Relaxed structures: Rb3CuO2

In Rb3CuO2, one Rb atom in 12 (site 2 of 3) was replaced by K, Cs or Ba. All runs used one cell of 24 atoms, in which the atoms and the lattice relaxed.

K substituting for Rb (site 2 of 3) in Rb3CuO2 (P21/c), 1 in 12, relaxed in PBEsol (VASP):
24
Lattice="-6.6698 0.0164 0.0121 -3.1674 0.0198 -8.6073 0.0236 -9.6118 0.0132" pbc="T T T"
Rb -8.205 -4.454 -8.549
O -6.979 -6.698 -7.552
Rb -8.505 -0.185 -7.529
Cu -5.697 -7.874 -7.105
Rb -5.433 -1.997 -6.991
O -4.379 -9.018 -6.675
O -3.71 -4.214 -6.131
Rb -2.648 -6.79 -5.875
Cu -2.375 -3.075 -5.757
Rb -6.234 -5.02 -5.359
O -7.757 -1.872 -5.345
Rb -6.504 -9.255 -4.324
Rb -3.282 -0.322 -4.259
O -2.021 -7.697 -3.235
K -3.66 -4.475 -3.222
Cu -7.422 -6.484 -2.799
Rb -7.192 -2.788 -2.682
O -6.079 -5.349 -2.411
O -5.419 -0.562 -1.899
Rb -4.362 -7.568 -1.624
Cu -4.121 -1.737 -1.493
Rb -1.281 -9.363 -1.061
O -2.874 -2.96 -1.073
Rb -1.623 -5.151 -0.031

Cs substituting for Rb (site 2 of 3) in Rb3CuO2 (P21/c), 1 in 12, relaxed in PBEsol (VASP):
24
Lattice="-6.6852 -0.0054 -0.0162 -3.2118 -0.0165 -8.7374 -0.0077 -9.6311 -0.0154" pbc="T T T"
Rb -8.277 -4.496 -8.704
O -7.04 -6.737 -7.706
Rb -8.582 -0.27 -7.644
Cu -5.765 -7.918 -7.247
Rb -5.469 -2.02 -7.102
O -4.445 -9.055 -6.802
O -3.698 -4.238 -6.411
Rb -2.696 -6.853 -6.039
Cu -2.392 -3.097 -5.921
Rb -6.291 -5.08 -5.503
O -7.814 -1.933 -5.426
Rb -6.586 -9.315 -4.442
Rb -3.323 -0.353 -4.323
O -2.088 -7.767 -3.347
Cs -3.6 -4.602 -3.287
Cu -7.515 -6.583 -2.881
Rb -7.191 -2.796 -2.743
O -6.236 -5.416 -2.406
O -5.473 -0.588 -1.957
Rb -4.441 -7.645 -1.639
Cu -4.134 -1.694 -1.496
Rb -1.338 -9.406 -1.103
O -2.83 -2.836 -1.029
Rb -1.632 -5.138 -0.07

Ba substituting for Rb (site 2 of 3) in Rb3CuO2 (P21/c), 1 in 12, relaxed in PBEsol (VASP):
24
Lattice="-6.8747 -0.1216 0.1226 -3.1215 0.0423 -8.7092 -0.1732 -9.5507 0.1095" pbc="T T T"
Rb -8.464 -4.502 -8.559
Rb -4.979 -5.171 -8.526
O -7.169 -6.664 -7.475
Rb -8.762 -0.555 -7.548
Cu -5.93 -7.888 -6.994
Rb -5.496 -1.991 -7.047
O -4.596 -9.029 -6.567
Rb -2.691 -6.813 -6.034
O -3.838 -4.219 -5.844
Cu -2.455 -3.061 -5.678
Rb -6.533 -4.939 -5.361
O -7.981 -2.01 -5.297
Rb -3.277 -0.231 -4.265
Rb -6.808 -9.316 -4.218
Ba -3.706 -4.804 -3.22
O -2.311 -7.123 -3.04
Cu -7.614 -6.371 -2.684
Rb -7.417 -2.855 -2.558
O -6.064 -5.455 -2.538
O -5.583 -0.668 -1.893
Cu -4.295 -1.889 -1.569
Rb -4.67 -7.726 -1.321
O -3.141 -3.245 -1.208
Rb -1.375 -8.993 -0.991
